Computed properties of Mg2CdZn3S6 (P31m)

This crystal was modelled from MgZnS2 (P3m1; itself made from ZnS by substitution) by replacing 33.3% of the Mg by Cd in an ordered pattern.

Method
We optimised the atoms and lattice with plane-wave PBEsol in VASP, keeping the symmetry. We then ran G0W0@r2SCAN (VASP) on the result. For comparison we relaxed it with the machine-learned potential MACE-MPA-0.

Computing times, on virtual CPUs of a shared AMD EPYC server
Method | k-points | One run
PBEsol (VASP) | 4×4×4 | not given
GLLB-SC (GPAW) | 4×4×4 | 2.3 min on 2 CPUs
mTASK (VASP) | 4×4×4 | not given
HSEsol (VASP) | 2×3×3 | not given
HSE06 (VASP) | 2×3×3 | not given
G0W0@r2SCAN (VASP) | 2×2×2 | not given
evGW0@PBEsol (VASP) | 2×2×2 | not given
MACE-MPA-0 | n/a | under 1 s on 1 CPU
One run is the wall time to compute the 12-atom cell from scratch, at fixed geometry with those k-points, plus any analysis of its bands, orbitals and charges, which differs between methods.

The G0W0@r2SCAN gap is rough, as its basis and k-mesh aren't fully converged. The formation energy's elemental references include the S8 molecule.

Structure
The crystal is trigonal (P31m). Its primitive cell in fractional coordinates:
a, b, c = 6.43, 6.757, 6.757 Å; α, β, γ = 60°, 90°, 90°
Cd 0.0042 0.3333 0
Mg 0.001 0.6667 0.3333
Mg 0.001 0 0.6667
S 0.3962 0.3333 0
S 0.3828 0.6667 0.3333
S 0.3828 0 0.6667
S 0.8606 0.3333 0.6576
S 0.8606 0.6758 0
S 0.8606 0.9909 0.3424
Zn 0.5 0.3333 0.664
Zn 0.5 0.6693 0
Zn 0.5 0.9974 0.336

Properties
Property | PBEsol | G0W0@r2SCAN | MACE-MPA-0
Band gap (eV) | 2.12 | 3.81 | n/a
Formation energy (eV/atom) | −0.961 | n/a | −0.973
Volume per atom (Å³) | 21.19 | n/a | 22.16
Mean static permittivity | 8.4 | n/a | n/a
Bulk modulus (GPa) | 67 | n/a | 61

In PBEsol the gap is direct in this ordered cell; the valence edge is mainly S p; the conduction edge is mainly S s and Zn s. The self-consistent evGW0@PBEsol in the program VASP gives a band gap of 3.70 eV.

Stability
At 0 K, PBEsol finds no imaginary vibration at the zone centre.